Relaxed structures: TiHf2Si6

One point defect at a time was put into TiHf2Si6: Si-on-Ti antisite; Hf vacancy. The perfect cell has 36 atoms. Its lattice was held, and the atoms relaxed.

A neutral Si-on-Ti antisite in TiHf2Si6 (C222), 36-atom cell, relaxed in PBEsol (VASP):
{"group": "F222", "cell": {"a": 9.643, "b": 13.447, "c": 16.863}, "sites": [["Hf", "16k", 0.1235, 0.1668, 0.3753], ["Hf", "16k", 0.1262, 0.1667, 0.8748], ["Si", "4b", 0, 0, 0.5], ["Si", "8g", 0, 0, 0.1688], ["Si", "8g", 0, 0, 0.3182], ["Si", "16k", 0.1217, 0.165, 0.2104], ["Si", "16k", 0.1227, 0.1641, 0.7101], ["Si", "16k", 0.1287, 0.1626, 0.0399], ["Si", "16k", 0.1345, 0.1691, 0.5374], ["Si", "16k", 0.2384, 0.0022, 0.0863], ["Ti", "4a", 0, 0, 0], ["Ti", "8i", 0.25, 0.0001, 0.75]]}

A neutral Hf vacancy in TiHf2Si6 (C222), 36-atom cell, relaxed in PBEsol (VASP):
{"group": "C2", "cell": {"a": 9.643, "b": 13.447, "c": 9.713, "beta": 119.76}, "sites": [["Hf", "2a", 0, 0.4164, 0], ["Hf", "2a", 0, 0.9171, 0], ["Hf", "2b", 0, 0.4182, 0.5], ["Hf", "4c", 0.2459, 0.5851, 0.4998], ["Hf", "4c", 0.2463, 0.0809, 0.9956], ["Si", "4c", 0.0857, 0.0824, 0.6616], ["Si", "4c", 0.0889, 0.0864, 0.1738], ["Si", "4c", 0.0907, 0.5855, 0.1722], ["Si", "4c", 0.0923, 0.5867, 0.6754], ["Si", "4c", 0.1566, 0.7574, 0.5857], ["Si", "4c", 0.1639, 0.9121, 0.8227], ["Si", "4c", 0.1672, 0.4132, 0.8282], ["Si", "4c", 0.1678, 0.4143, 0.3292], ["Si", "4c", 0.1685, 0.9136, 0.3265], ["Si", "4c", 0.1709, 0.7488, 0.0898], ["Si", "4c", 0.1711, 0.2492, 0.0907], ["Si", "4c", 0.1724, 0.2515, 0.5899], ["Ti", "4c", 0.0002, 0.7476, 0.2465], ["Ti", "4c", 0.0042, 0.2505, 0.2547]]}
